Relaxed structures: Sc3InN4

Biaxial strain was applied to Sc3InN4 in the (001) plane. Positive strain is tensile. Indices refer to the conventional cell of the ordered crystal (C2/m). On the cubic axes of the simpler crystal in which Sc and In aren't told apart, (001) is of the type {311}. The atoms and the rest of the lattice relaxed, so that the only stress is the imposed one.

Sc3InN4 (C2/m), -0.5% biaxial strain in the (001) plane, relaxed in PBE (Quantum ESPRESSO):
{"group": "C2/m", "cell": {"a": 10.609, "b": 3.218, "c": 5.598, "beta": 99.55}, "sites": [["In", "2d", 0, 0.5, 0.5], ["N", "4i", 0.127, 0.5, 0.8866], ["N", "4i", 0.1309, 0, 0.3694], ["Sc", "2a", 0, 0, 0], ["Sc", "4i", 0.2496, 0.5, 0.2487]]}

Sc3InN4 (C2/m), -1.5% biaxial strain in the (001) plane, relaxed in PBE (Quantum ESPRESSO):
{"group": "C2/m", "cell": {"a": 10.502, "b": 3.185, "c": 5.631, "beta": 99.23}, "sites": [["In", "2d", 0, 0.5, 0.5], ["N", "4i", 0.1273, 0.5, 0.8872], ["N", "4i", 0.1305, 0, 0.3698], ["Sc", "2a", 0, 0, 0], ["Sc", "4i", 0.2499, 0.5, 0.2485]]}

Sc3InN4 (C2/m), -1.5% biaxial strain in the (001) plane, other dimensions held, relaxed in PBE (Quantum ESPRESSO):
{"group": "C2/m", "cell": {"a": 10.502, "b": 3.185, "c": 5.58, "beta": 99.59}, "sites": [["In", "2d", 0, 0.5, 0.5], ["N", "4i", 0.127, 0.5, 0.8866], ["N", "4i", 0.1308, 0, 0.3695], ["Sc", "2a", 0, 0, 0], ["Sc", "4i", 0.25, 0, 0.7511]]}
